SrCo3Sn4O12 (Im-3)

The starting structure is that of SrCu3Sn4O12 (Im-3), with Cu replaced by Co.

Method
VASP relaxed the atoms and the lattice in PBE+U, with PBE PAW potentials (O, Co, Sr_sv, Sn_d), a 520 eV cutoff, Gaussian smearing of 0.05 eV, U = 3.32 eV on Co d and 4×4×4 k-points along the computed cell's own vectors. r2SCAN was run once at that geometry, with no U, from the same starting spins. The spins are collinear and spin–orbit coupling is left out, so no moment has an orbital part. An atom's moment is the part within a sphere round it, so the atoms' moments needn't add up to the cell's. In a test, such moments on V to Ni lay typically 0.2 to 0.4 μB from measured ordered moments. In a test, a search of spin orders like the one below ended with antiparallel spins for three in four known antiferromagnets, and with parallel ones for seven in eight ferromagnets.

Computing times, on virtual CPUs of a shared Intel Xeon server
Method | k-points | Work | Runs | Total CPU time
PBE+U (VASP) | 4×4×4 | 1 cell of 20 atoms, relaxed | 4 | 41 min
r2SCAN (VASP) | 4×4×4 | 1 cell of 20 atoms, fixed geometry | 1 | 36 min
A total includes any relaxation, mostly from another method's geometry, and further runs for band edges, spin states, other properties or references, whose cells and meshes can differ.

The PBE+U formation energy is against the pure elements, each relaxed by the same method but with no U on Co. It includes the fitted corrections of Wang et al. (2021) that the Materials Project uses: −0.687 eV for each O and −1.638 eV for each Co. In a test on known compounds, such values lay typically 0.05 eV per atom from measured enthalpies, and over 0.18 in one case of ten. It doesn't show whether the crystal is stable against other compounds.

Structure
The crystal is cubic (Im-3). Its 20-atom cell in fractional coordinates:
a, b, c = 6.79, 6.79, 6.79 Å; α, β, γ = 109.47°, 109.47°, 109.47°
O 0.3086 0.1326 0.824
O 0.6914 0.8674 0.176
O 0.6914 0.5154 0.824
O 0.4846 0.176 0.3086
O 0.176 0.3086 0.4846
O 0.824 0.3086 0.1326
O 0.8674 0.176 0.6914
O 0.824 0.6914 0.5154
O 0.3086 0.4846 0.176
O 0.5154 0.824 0.6914
O 0.176 0.6914 0.8674
O 0.1326 0.824 0.3086
Co 0 0.5 0.5
Co 0.5 0.5 0
Co 0.5 0 0.5
Sr 0 0 0
Sn 0.5 0.5 0.5
Sn 0.5 0 0
Sn 0 0.5 0
Sn 0 0 0.5

Spin moments in μB, in the same order of atoms:
PBE+U: 0.04 0.04 0.04 −0.03 0.05 0.05 −0.03 0.05 0.04 −0.03 0.05 −0.03 2.70 2.70 −2.70 0.00 0.00 0.00 0.00 0.00
r2SCAN: 0.05 0.05 0.05 −0.04 0.06 0.06 −0.04 0.06 0.05 −0.04 0.06 −0.04 2.65 2.65 −2.65 0.00 0.00 0.00 0.00 0.00

Results
Property | Method and value
Net spin moment of the 20-atom cell | PBE+U gives 3.00 μB, r2SCAN gives 3.00 μB
Formation energy | PBE+U gives −1.951 eV/atom
Volume | PBE+U gives 12.05 Å³ per atom

In PBE+U the state given has antiparallel spins that don't cancel, and a gap at the computed k-points. Its spins started with sizes of 4 μB on Co. The crystal was first relaxed from a start with parallel spins, and one other pattern of signs was then tried at that geometry. That lay 2 meV per atom of Co below the first state, so it was relaxed in its turn and is the one given. The first had parallel spins, with a net moment of 9.00 μB for this cell. So small a difference leaves the true order open. The relaxation kept the symmetry of the atoms and their starting spins. Any distortions of under 0.02 Å were then averaged out.